Relaxed structures: Zr5ZnSn3

In Zr5ZnSn3, one Sn atom in 12 was replaced by Ga or In. All runs used one cell of 36 atoms, in which the atoms and the lattice relaxed.

Zr5ZnSn3 (P63/mcm), relaxed in r2SCAN+SOC:
{"group": "P6_3/mcm", "cell": {"a": 8.669, "c": 5.895}, "sites": [["Sn", "6g", 0, 0.3852, 0.25], ["Zn", "2b", 0, 0, 0], ["Zr", "4d", "1/3", "2/3", 0], ["Zr", "6g", 0, 0.2661, 0.75]]}

Ga substituting for Sn in Zr5ZnSn3 (P63/mcm), 1 in 12, relaxed in r2SCAN:
{"group": "Amm2", "cell": {"a": 11.776, "b": 14.979, "c": 8.644}, "sites": [["Ga", "2b", 0.5, 0, 0.6136], ["Sn", "2a", 0, 0, 0.6163], ["Sn", "4c", 0.2487, 0, 0.3857], ["Sn", "4d", 0, 0.1927, 0.1935], ["Sn", "4e", 0.5, 0.1914, 0.1882], ["Sn", "8f", 0.2506, 0.1928, 0.808], ["Zn", "4c", 0.1258, 0, 0.9982], ["Zn", "4c", 0.3779, 0, 0.0048], ["Zr", "2a", 0, 0, 0.2653], ["Zr", "2b", 0.5, 0, 0.2765], ["Zr", "4c", 0.2562, 0, 0.7339], ["Zr", "4d", 0, 0.1334, 0.868], ["Zr", "4e", 0.5, 0.1294, 0.8565], ["Zr", "8f", 0.1253, 0.1668, 0.5005], ["Zr", "8f", 0.2492, 0.133, 0.1331], ["Zr", "8f", 0.3765, 0.1639, 0.501]]}

Ga substituting for Sn in Zr5ZnSn3 (P63/mcm), 1 in 12, relaxed in PBEsol:
{"group": "Amm2", "cell": {"a": 11.633, "b": 14.849, "c": 8.566}, "sites": [["Ga", "2b", 0.5, 0, 0.615], ["Sn", "2a", 0, 0, 0.6171], ["Sn", "4c", 0.2487, 0, 0.3847], ["Sn", "4d", 0, 0.1923, 0.193], ["Sn", "4e", 0.5, 0.1909, 0.1878], ["Sn", "8f", 0.2505, 0.1923, 0.8085], ["Zn", "4c", 0.1261, 0, 0.9978], ["Zn", "4c", 0.3777, 0, 0.005], ["Zr", "2a", 0, 0, 0.2664], ["Zr", "2b", 0.5, 0, 0.2782], ["Zr", "4c", 0.2568, 0, 0.7319], ["Zr", "4d", 0, 0.1343, 0.8672], ["Zr", "4e", 0.5, 0.1303, 0.8561], ["Zr", "8f", 0.1254, 0.1667, 0.5005], ["Zr", "8f", 0.2492, 0.1339, 0.1341], ["Zr", "8f", 0.3766, 0.1641, 0.501]]}

In substituting for Sn in Zr5ZnSn3 (P63/mcm), 1 in 12, relaxed in r2SCAN:
{"group": "Amm2", "cell": {"a": 11.8, "b": 15.033, "c": 8.669}, "sites": [["In", "2b", 0.5, 0, 0.6174], ["Sn", "2a", 0, 0, 0.6145], ["Sn", "4c", 0.2514, 0, 0.386], ["Sn", "4d", 0, 0.1924, 0.1922], ["Sn", "4e", 0.5, 0.1922, 0.1934], ["Sn", "8f", 0.2496, 0.1925, 0.8071], ["Zn", "4c", 0.1241, 0, 0.0008], ["Zn", "4c", 0.3762, 0, 0.9972], ["Zr", "2a", 0, 0, 0.2669], ["Zr", "2b", 0.5, 0, 0.2658], ["Zr", "4c", 0.2474, 0, 0.7344], ["Zr", "4d", 0, 0.133, 0.8663], ["Zr", "4e", 0.5, 0.1345, 0.8684], ["Zr", "8f", 0.1248, 0.1667, 0.4997], ["Zr", "8f", 0.2501, 0.1326, 0.1327], ["Zr", "8f", 0.3749, 0.1674, 0.5001]]}

In substituting for Sn in Zr5ZnSn3 (P63/mcm), 1 in 12, relaxed in PBEsol:
{"group": "Amm2", "cell": {"a": 11.655, "b": 14.899, "c": 8.592}, "sites": [["In", "2b", 0.5, 0, 0.6183], ["Sn", "2a", 0, 0, 0.6152], ["Sn", "4c", 0.2512, 0, 0.3848], ["Sn", "4d", 0, 0.1921, 0.1918], ["Sn", "4e", 0.5, 0.1917, 0.1929], ["Sn", "8f", 0.2496, 0.192, 0.8077], ["Zn", "4c", 0.1247, 0, 0.0006], ["Zn", "4c", 0.376, 0, 0.9973], ["Zr", "2a", 0, 0, 0.268], ["Zr", "2b", 0.5, 0, 0.2676], ["Zr", "4c", 0.2479, 0, 0.7322], ["Zr", "4d", 0, 0.1336, 0.8658], ["Zr", "4e", 0.5, 0.1353, 0.8674], ["Zr", "8f", 0.1249, 0.1667, 0.4997], ["Zr", "8f", 0.2503, 0.1336, 0.1337], ["Zr", "8f", 0.375, 0.1673, 0.5001]]}

In substituting for Sn in Zr5ZnSn3 (P63/mcm), 1 in 12, relaxed in r2SCAN+SOC:
{"group": "Amm2", "cell": {"a": 11.797, "b": 15.031, "c": 8.668}, "sites": [["In", "2b", 0.5, 0, 0.6175], ["Sn", "2a", 0, 0, 0.6144], ["Sn", "4c", 0.2514, 0, 0.386], ["Sn", "4d", 0, 0.1924, 0.1922], ["Sn", "4e", 0.5, 0.1921, 0.1933], ["Sn", "8f", 0.2496, 0.1925, 0.8071], ["Zn", "4c", 0.1242, 0, 0.0007], ["Zn", "4c", 0.3762, 0, 0.9971], ["Zr", "2a", 0, 0, 0.2669], ["Zr", "2b", 0.5, 0, 0.2659], ["Zr", "4c", 0.2475, 0, 0.7343], ["Zr", "4d", 0, 0.133, 0.8664], ["Zr", "4e", 0.5, 0.1346, 0.8683], ["Zr", "8f", 0.1248, 0.1667, 0.4997], ["Zr", "8f", 0.2501, 0.1327, 0.1327], ["Zr", "8f", 0.3749, 0.1674, 0.5001]]}
